Computed properties of Hf5Al2C3 (R-3m)

The starting structure is that of Ti5Al2C3 (R-3m), with Ti replaced by Hf.

PBE: plane-wave DFT (VASP), gave the structure
SevenNet-l3i5: machine-learned potential, relaxed for itself

Computing times, on virtual CPUs of a shared server
Method | k-points | One run
PBE (VASP) | 10×10×10 | 4 min on 4 CPUs
SevenNet-l3i5 | n/a | under 1 s on 1 CPU
One run is the wall time to compute the 10-atom cell from scratch, at fixed geometry with those k-points, plus any analysis of its bands, orbitals and charges, which differs between methods.

The density of states is a broadened average over interpolated bands, and can be 20% or more from the value at the Fermi level itself. The formation energy's elemental references include diamond-cubic C.

Formation energy (eV/atom): PBE gives −0.806, SevenNet-l3i5 gives −0.792
Bulk modulus (GPa): SevenNet-l3i5 gives 141
Density of states within 0.4 eV of E_F (states/eV per atom): PBE gives 0.29

At 0 K, SevenNet-l3i5 finds no imaginary vibration in a supercell of 40 atoms.

data_Hf5Al2C3
_symmetry_space_group_name_H-M 'R-3m'
_symmetry_Int_Tables_number 166
_cell_length_a 3.283
_cell_length_b 3.283
_cell_length_c 51.121
_cell_angle_alpha 90
_cell_angle_beta 90
_cell_angle_gamma 120
loop_
_atom_site_label
_atom_site_fract_x
_atom_site_fract_y
_atom_site_fract_z
C1 0 0 0.1395
C2 0 0 0
Al1 0 0 0.4036
Hf1 0 0 0.5
Hf2 0 0 0.2168
Hf3 0 0 0.3089